Relaxed structures: KCN

In KCN, a fraction x of the K atoms was replaced by Na. Every composition used one cell of 12 atoms with 4 of these sites, and the atoms and the lattice relaxed.

KCN (Pnma), relaxed in r2SCAN (our DFT code):
{"group": "Pnma", "cell": {"a": 10.618, "b": 5.061, "c": 8.793}, "sites": [["C", "4c", 0.1858, 0.75, 0.8196], ["K", "4c", 0.1494, 0.25, 0.0546], ["N", "4c", 0.1135, 0.75, 0.9199]]}

KCN (Pnma), relaxed in r2SCAN+D4 (our DFT code):
{"group": "Pnma", "cell": {"a": 10.55, "b": 5.036, "c": 8.795}, "sites": [["C", "4c", 0.1857, 0.75, 0.8192], ["K", "4c", 0.1504, 0.25, 0.0543], ["N", "4c", 0.1133, 0.75, 0.9198]]}

KCN (Pnma), relaxed in LDA (SIESTA):
{"group": "Pnma", "cell": {"a": 10.206, "b": 4.811, "c": 8.594}, "sites": [["C", "4c", 0.1849, 0.75, 0.8079], ["K", "4c", 0.1538, 0.25, 0.0466], ["N", "4c", 0.1068, 0.75, 0.9121]]}

K3NaC4N4 (Pm), relaxed in PBEsol (our DFT code):
{"group": "Pm", "cell": {"a": 8.674, "b": 4.73, "c": 10.291, "beta": 92.31}, "sites": [["C", "1a", 0.6787, 0, 0.6879], ["C", "1a", 0.8369, 0, 0.1925], ["C", "1b", 0.1797, 0.5, 0.8223], ["C", "1b", 0.2915, 0.5, 0.2955], ["K", "1a", 0.5625, 0, 0.3387], ["K", "1a", 0.9422, 0, 0.8626], ["K", "1b", 0.4165, 0.5, 0.6361], ["N", "1a", 0.5763, 0, 0.6094], ["N", "1a", 0.9492, 0, 0.132], ["N", "1b", 0.1012, 0.5, 0.9128], ["N", "1b", 0.4014, 0.5, 0.3661], ["Na", "1b", 0.0638, 0.5, 0.1439]]}

KNaC2N2 (Pmc21), unstable to distortion according to a learned potential, relaxed in PBEsol (our DFT code):
{"group": "Pmc2_1", "cell": {"a": 4.542, "b": 8.437, "c": 9.895}, "sites": [["C", "2a", 0, 0.0225, 0.3147], ["C", "2b", 0.5, 0.4288, 0.6834], ["K", "2b", 0.5, 0.2874, 0.3398], ["N", "2a", 0, 0.1157, 0.4029], ["N", "2b", 0.5, 0.3109, 0.6198], ["Na", "2a", 0, 0.1861, 0.6393]]}

KNa3C4N4 (Pm), relaxed in PBEsol (our DFT code):
{"group": "Pm", "cell": {"a": 7.855, "b": 4.41, "c": 10.068, "beta": 94.27}, "sites": [["C", "1a", 0.7085, 0, 0.3068], ["C", "1a", 0.7729, 0, 0.8109], ["C", "1b", 0.2081, 0.5, 0.2026], ["C", "1b", 0.3211, 0.5, 0.6743], ["K", "1b", 0.0652, 0.5, 0.8602], ["N", "1a", 0.6122, 0, 0.3908], ["N", "1a", 0.8682, 0, 0.9065], ["N", "1b", 0.078, 0.5, 0.1367], ["N", "1b", 0.4137, 0.5, 0.5878], ["Na", "1a", 0.5526, 0, 0.6232], ["Na", "1a", 0.931, 0, 0.145], ["Na", "1b", 0.4684, 0.5, 0.355]]}

KNa3C4N4 (Pm), relaxed in r2SCAN+D4 (our DFT code):
{"group": "Pm", "cell": {"a": 7.945, "b": 4.365, "c": 10.013, "beta": 95.06}, "sites": [["C", "1a", 0.708, 0, 0.3075], ["C", "1a", 0.7732, 0, 0.8116], ["C", "1b", 0.2072, 0.5, 0.2019], ["C", "1b", 0.3223, 0.5, 0.6714], ["K", "1b", 0.0686, 0.5, 0.8604], ["N", "1a", 0.6125, 0, 0.3898], ["N", "1a", 0.868, 0, 0.9075], ["N", "1b", 0.0745, 0.5, 0.1414], ["N", "1b", 0.4133, 0.5, 0.5859], ["Na", "1a", 0.5516, 0, 0.6222], ["Na", "1a", 0.9301, 0, 0.1473], ["Na", "1b", 0.4707, 0.5, 0.353]]}

KNa3C4N4 (Pm), relaxed in LDA (SIESTA):
{"group": "Pm", "cell": {"a": 7.93, "b": 4.187, "c": 9.735, "beta": 94.47}, "sites": [["C", "1a", 0.716, 0, 0.3087], ["C", "1a", 0.7669, 0, 0.8121], ["C", "1b", 0.2152, 0.5, 0.2007], ["C", "1b", 0.3132, 0.5, 0.6729], ["K", "1b", 0.0631, 0.5, 0.8572], ["N", "1a", 0.6142, 0, 0.3932], ["N", "1a", 0.8682, 0, 0.9098], ["N", "1b", 0.0806, 0.5, 0.1356], ["N", "1b", 0.4088, 0.5, 0.5835], ["Na", "1a", 0.5489, 0, 0.6263], ["Na", "1a", 0.9345, 0, 0.1497], ["Na", "1b", 0.4704, 0.5, 0.3502]]}

NaCN (Pnma), relaxed in r2SCAN (our DFT code):
{"group": "Pnma", "cell": {"a": 9.862, "b": 4.278, "c": 7.493}, "sites": [["C", "4c", 0.189, 0.75, 0.7785], ["N", "4c", 0.1026, 0.75, 0.8852], ["Na", "4c", 0.1364, 0.25, 0.04]]}

NaCN (Pnma), relaxed in r2SCAN+D4 (our DFT code):
{"group": "Pnma", "cell": {"a": 9.868, "b": 4.255, "c": 7.444}, "sites": [["C", "4c", 0.1879, 0.75, 0.7757], ["N", "4c", 0.1013, 0.75, 0.8828], ["Na", "4c", 0.1363, 0.25, 0.0391]]}
